Relaxed structures: ZnSnO3

In ZnSnO3, one Sn atom in 6 was replaced by In or Bi. All runs used one cell of 30 atoms, in which the atoms and the lattice relaxed.

In substituting for Sn in ZnSnO3 (C2/m), 1 in 6, spin-polarized, relaxed in PBEsol (VASP):
30
Lattice="-5.4798 -4.8547 0.7684 5.4798 -4.8547 -0.7684 -1.852 0 7.8036" pbc="T T T"
O 2.016 -6.418 0.441
O 2.041 -3.236 0.451
Sn 3.355 -4.853 0.862
O -3.464 -4.909 1.209
Sn -2.124 -6.475 1.631
In -2.085 -3.236 1.651
O -0.862 -8.091 2
O -0.816 -4.937 1.989
O -0.816 -1.536 1.989
O 2.691 -4.859 2.829
Zn 0.679 -8.091 3.081
Zn 0.685 -4.868 3.086
Zn 0.685 -1.605 3.086
O -2.789 -6.468 3.597
O -2.808 -3.236 3.65
O 0.923 -6.475 4.226
O 0.923 -3.236 4.194
Zn -2.522 -8.091 4.705
Zn -2.534 -4.85 4.73
Zn -2.534 -1.623 4.73
O -4.557 -4.853 4.994
O -1.023 -8.091 5.843
O -0.994 -4.85 5.815
O -0.994 -1.623 5.815
Sn 0.261 -6.475 6.179
Sn 0.289 -3.236 6.156
O 1.601 -4.847 6.557
Sn -5.219 -4.852 6.947
O -3.879 -6.481 7.326
O -3.906 -3.236 7.285

Bi substituting for Sn in ZnSnO3 (C2/m), 1 in 6, spin-polarized, relaxed in PBEsol (VASP):
30
Lattice="-5.5035 -4.896 0.785 5.5035 -4.896 -0.785 -1.8764 0 7.8477" pbc="T T T"
O 2.05 -6.484 0.434
O 2.03 -3.264 0.441
Sn 3.353 -4.86 0.859
O -3.453 -4.94 1.219
Sn -2.15 -6.564 1.644
Bi -2.017 -3.264 1.661
O -0.877 -8.16 2.012
O -0.76 -5.073 1.962
O -0.76 -1.455 1.962
O 2.707 -4.905 2.831
Zn 0.7 -4.922 3.137
Zn 0.7 -1.606 3.137
Zn 0.632 -8.16 3.153
O -2.796 -6.518 3.616
O -2.844 -3.264 3.692
O 0.909 -3.264 4.21
O 0.914 -6.531 4.256
Zn -2.543 -8.16 4.71
Zn -2.573 -4.902 4.775
Zn -2.573 -1.626 4.775
O -4.589 -4.893 5.041
O -1.037 -8.16 5.861
O -1.023 -4.886 5.852
O -1.023 -1.642 5.852
Sn 0.23 -6.517 6.192
Sn 0.261 -3.264 6.174
O 1.558 -4.883 6.599
Sn -5.274 -4.907 6.977
O -3.953 -3.264 7.298
O -3.946 -6.541 7.384
